Magnetic moments of Cs4SrMn3F12 (R-3m)

The starting structure is that of Cs4CaMg3F12 (R-3m), with Mg replaced by Mn, and Ca replaced by Sr.

Method
VASP relaxed the atoms and the lattice in PBE+U, with PBE PAW potentials (F, Mn_pv, Sr_sv, Cs_sv), a 520 eV cutoff, Gaussian smearing of 0.05 eV, U = 3.9 eV on Mn d and 4×4×4 k-points along the computed cell's own vectors. r2SCAN was run once at that geometry, with no U, from the same starting spins. The spins are collinear and spin–orbit coupling is left out, so no moment has an orbital part. An atom's moment is the part within a sphere round it, so the atoms' moments needn't add up to the cell's. In a test, such moments on V to Ni lay typically 0.2 to 0.4 μB from measured ordered moments. In a test, a search of spin orders like the one below ended with antiparallel spins for three in four known antiferromagnets, and with parallel ones for seven in eight ferromagnets.

Computing times, on virtual CPUs of a shared server
Method | k-points | Work | Runs | Total CPU time
PBE+U (VASP) | 4×4×4 | 1 cell of 20 atoms, relaxed | 6 | 3.3 h
r2SCAN (VASP) | 4×4×4 | 1 cell of 20 atoms, fixed geometry | 1 | 75 min
A total includes any relaxation, mostly from another method's geometry, and further runs for band edges, spin states, other properties or references, whose cells and meshes can differ.

The PBE+U formation energy is against the pure elements, each relaxed by the same method but with no U on Mn. It includes the fitted corrections of Wang et al. (2021) that the Materials Project uses: −0.462 eV for each F and −1.668 eV for each Mn. In a test on known compounds, such values lay typically 0.05 eV per atom from measured enthalpies, and over 0.18 in one case of ten. It doesn't show whether the crystal is stable against other compounds.

Results
Property | Method and value
Net spin moment of the 20-atom cell | PBE+U gives 5.00 μB, r2SCAN gives 5.00 μB
Formation energy | PBE+U gives −3.183 eV/atom
Volume | PBE+U gives 19.92 Å³ per atom

In PBE+U the state given has antiparallel spins that don't cancel, and a gap at the computed k-points. Its spins started with sizes of 5 μB on Mn. The crystal was first relaxed from a start with parallel spins, and two other patterns of signs were then tried at that geometry. The lower lay 11 meV per atom of Mn below the first state, so it was relaxed in its turn and is the one given. The first had parallel spins, with a net moment of 15.00 μB for this cell. An order that wasn't tried may lie lower. The relaxation kept the symmetry of the atoms and their starting spins. Any distortions of under 0.02 Å were then averaged out.

Structure
The crystal is trigonal (R-3m). Its 20-atom cell in JSON:
{"lattice_angstrom": [[-6.534, 0.0, 0.0], [3.267, -5.6586, 0.0], [3.267, 1.8862, 10.7757]], "species": ["F", "F", "F", "F", "F", "F", "F", "F", "F", "F", "F", "F", "Mn", "Mn", "Mn", "Sr", "Cs", "Cs", "Cs", "Cs"], "fractional": [[0.9133, 0.6962, 0.1304], [0.4342, 0.2171, 0.1304], [0.9133, 0.2171, 0.1304], [0.5658, 0.7829, 0.8696], [0.0867, 0.3038, 0.8696], [0.0867, 0.7829, 0.8696], [0.2021, 0.601, 0.3707], [0.7697, 0.601, 0.3707], [0.7697, 0.1687, 0.3707], [0.2303, 0.8313, 0.6293], [0.2303, 0.399, 0.6293], [0.7979, 0.399, 0.6293], [0.0, 0.5, 0.5], [0.8195, 0.4098, 0.2293], [0.1805, 0.5902, 0.7707], [0.0, 0.0, 0.0], [0.263, 0.1315, 0.3945], [0.737, 0.8685, 0.6055], [0.44, 0.72, 0.1601], [0.56, 0.28, 0.8399]]}

Spin moments in μB, in the same order of atoms:
PBE+U: 0.02 0.02 0.02 0.02 0.02 0.02 0.00 0.00 0.00 0.00 0.00 0.00 −4.65 4.67 4.67 0.01 0.00 0.00 0.00 0.00
r2SCAN: 0.03 0.03 0.03 0.03 0.03 0.03 −0.01 −0.01 −0.01 −0.01 −0.01 −0.01 −4.59 4.61 4.61 0.01 0.00 0.00 0.00 0.00